Relaxed structures: LiGaSSe

The amount of As in LiGaSSe was varied, by putting it in place of one Se atom in cells of 32 and 16 atoms. In each cell the atoms and the lattice relaxed.

As substituting for Se in LiGaSSe (Pmn21), 12.5% As, spin-polarized, relaxed in PBEsol (GPAW):
32
Lattice="-7.6046 -0.0098 -5.473 7.6046 -0.0098 -5.473 0 -8.3288 5.4582" pbc="T T T"
Se 0 -1.162 -10.14
Li -1.766 -1.158 -6.406
Li 1.766 -1.158 -6.406
Li -5.594 -1.134 -6.123
Li 5.594 -1.134 -6.123
S -3.809 -5.105 -4.797
S 3.809 -5.105 -4.797
S 0 -5.021 -4.784
Se -3.555 -1.162 -4.654
Se 3.555 -1.162 -4.654
As 0 -0.919 -4.598
Li 0 -7.202 -3.527
Ga -3.767 -3.152 -3.494
Ga 3.767 -3.152 -3.494
Ga 0 -2.978 -3.508
S -5.706 -3.303 -2.117
S 5.706 -3.303 -2.117
Se -1.907 -7.214 -1.983
Se 1.907 -7.214 -1.983
S -1.908 -3.276 -2.033
S 1.908 -3.276 -2.033
Se -5.697 -7.232 -1.851
Se 5.697 -7.232 -1.851
Ga -1.912 -5.253 -0.789
Ga 1.912 -5.253 -0.789
Ga -5.713 -5.23 -0.732
Ga 5.713 -5.23 -0.732
S 0 -5.115 0.64
Ga 0 -3.152 1.921
Li -3.75 -7.245 2.002
Li 3.75 -7.245 2.002
Li 0 -7.099 2.145

As substituting for Se in LiGaSSe (Pmn21), 25% As, spin-polarized, relaxed in PBEsol (GPAW):
16
Lattice="-3.723 -0.0191 -5.5327 3.723 -0.0191 -5.5327 0 -8.4198 -0.0286" pbc="T T T"
S 0 -5.142 -10.353
As 0 -1.006 -10.19
Ga 0 -3.085 -9.136
Li 0 -7.209 -8.99
S -1.86 -3.378 -7.629
S 1.86 -3.378 -7.629
Se -1.87 -7.308 -7.448
Se 1.87 -7.308 -7.448
Li -1.863 -1.195 -6.434
Li 1.863 -1.195 -6.434
Ga -1.893 -5.32 -6.297
Ga 1.893 -5.32 -6.297
S 0 -5.157 -4.864
Se 0 -1.198 -4.677
Li 0 -7.317 -3.532
Ga 0 -3.223 -3.523
